Relaxed structures: Zr2VCo3

In Zr2VCo3, a fraction x of the Co atoms was replaced by Cu. Every composition used one cell of 6 atoms with 3 of these sites, and the atoms and the lattice relaxed.

Zr2VCo3 (R-3m), relaxed in r2SCAN (our DFT code):
{"group": "R-3m", "cell": {"a": 5.075, "c": 11.359}, "sites": [["Co", "9d", 0, 0.5, 0.5], ["V", "3a", 0, 0, 0], ["Zr", "6c", 0, 0, 0.3731]]}

Zr2VCo3 (R-3m), relaxed in optB88-vdW (VASP):
{"group": "R-3m", "cell": {"a": 5.081, "c": 11.437}, "sites": [["Co", "9d", 0, 0.5, 0.5], ["V", "3a", 0, 0, 0], ["Zr", "6c", 0, 0, 0.3729]]}

Zr2VCo3 (R-3m), relaxed in HSE06 (our DFT code):
{"group": "R-3m", "cell": {"a": 5.1, "c": 11.122}, "sites": [["Co", "9d", 0, 0.5, 0.5], ["V", "3a", 0, 0, 0], ["Zr", "6c", 0, 0, 0.3718]]}

Zr2VCo3 (R-3m), relaxed in HSE12s (our DFT code):
{"group": "R-3m", "cell": {"a": 5.123, "c": 11.01}, "sites": [["Co", "9d", 0, 0.5, 0.5], ["V", "3a", 0, 0, 0], ["Zr", "6c", 0, 0, 0.3714]]}

Zr2VCo3 (R-3m), relaxed in AM05 (SIESTA):
{"group": "R-3m", "cell": {"a": 5.018, "c": 11.392}, "sites": [["Co", "9d", 0, 0.5, 0.5], ["V", "3a", 0, 0, 0], ["Zr", "6c", 0, 0, 0.3737]]}

Zr2VCo2Cu (C2/m), relaxed in PBEsol (our DFT code):
{"group": "C2/m", "cell": {"a": 8.158, "b": 5.028, "c": 5.022, "beta": 124.39}, "sites": [["Co", "4e", 0.25, 0.25, 0], ["Cu", "2c", 0, 0, 0.5], ["V", "2a", 0, 0, 0], ["Zr", "4i", 0.1194, 0.5, 0.3602]]}

Zr2VCo2Cu (C2/m), relaxed in optB88-vdW (VASP):
{"group": "C2/m", "cell": {"a": 8.204, "b": 5.089, "c": 5.091, "beta": 124.3}, "sites": [["Co", "4e", 0.25, 0.25, 0], ["Cu", "2c", 0, 0, 0.5], ["V", "2a", 0, 0, 0], ["Zr", "4i", 0.1187, 0.5, 0.3581]]}

Zr2VCo2Cu (C2/m), relaxed in HSE06 (our DFT code):
{"group": "C2/m", "cell": {"a": 8.061, "b": 5.124, "c": 5.139, "beta": 125.29}, "sites": [["Co", "4e", 0.25, 0.25, 0], ["Cu", "2c", 0, 0, 0.5], ["V", "2a", 0, 0, 0], ["Zr", "4i", 0.1129, 0.5, 0.352]]}

Zr2VCo2Cu (C2/m), relaxed in HSE12s (our DFT code):
{"group": "C2/m", "cell": {"a": 8.19, "b": 5.155, "c": 5.162, "beta": 126.82}, "sites": [["Co", "4e", 0.25, 0.25, 0], ["Cu", "2c", 0, 0, 0.5], ["V", "2a", 0, 0, 0], ["Zr", "4i", 0.1118, 0.5, 0.3557]]}

Zr2VCo2Cu (C2/m), relaxed in AM05 (SIESTA):
{"group": "C2/m", "cell": {"a": 8.173, "b": 5.024, "c": 5.005, "beta": 124.18}, "sites": [["Co", "4e", 0.25, 0.25, 0], ["Cu", "2c", 0, 0, 0.5], ["V", "2a", 0, 0, 0], ["Zr", "4i", 0.1205, 0.5, 0.3617]]}

Zr2VCoCu2 (C2/m), relaxed in PBEsol (our DFT code):
{"group": "C2/m", "cell": {"a": 8.596, "b": 5.05, "c": 4.827, "beta": 123.55}, "sites": [["Co", "2c", 0, 0, 0.5], ["Cu", "4f", 0.25, 0.25, 0.5], ["V", "2a", 0, 0, 0], ["Zr", "4i", 0.1342, 0.5, 0.8884]]}

Zr2VCoCu2 (C2/m), relaxed in AM05 (SIESTA):
{"group": "C2/m", "cell": {"a": 8.604, "b": 5.043, "c": 4.833, "beta": 123.73}, "sites": [["Co", "2c", 0, 0, 0.5], ["Cu", "4f", 0.25, 0.25, 0.5], ["V", "2a", 0, 0, 0], ["Zr", "4i", 0.1331, 0.5, 0.8869]]}

Zr2VCu3 (R-3m), spin-polarized, relaxed in PBEsol (our DFT code):
{"group": "R-3m", "cell": {"a": 4.976, "c": 12.579}, "sites": [["Cu", "9d", 0, 0.5, 0.5], ["V", "3a", 0, 0, 0], ["Zr", "6c", 0, 0, 0.3691]]}

Zr2VCu3 (R-3m), spin-polarized, relaxed in optB88-vdW (VASP):
{"group": "R-3m", "cell": {"a": 5.04, "c": 12.764}, "sites": [["Cu", "9d", 0, 0.5, 0.5], ["V", "3a", 0, 0, 0], ["Zr", "6c", 0, 0, 0.3689]]}

Zr2VCu3 (R-3m), spin-polarized, relaxed in HSE06 (our DFT code):
{"group": "R-3m", "cell": {"a": 5.082, "c": 13.039}, "sites": [["Cu", "9d", 0, 0.5, 0.5], ["V", "3a", 0, 0, 0], ["Zr", "6c", 0, 0, 0.3718]]}

Zr2VCu3 (R-3m), spin-polarized, relaxed in AM05 (SIESTA):
{"group": "R-3m", "cell": {"a": 4.973, "c": 12.556}, "sites": [["Cu", "9d", 0, 0.5, 0.5], ["V", "3a", 0, 0, 0], ["Zr", "6c", 0, 0, 0.3698]]}
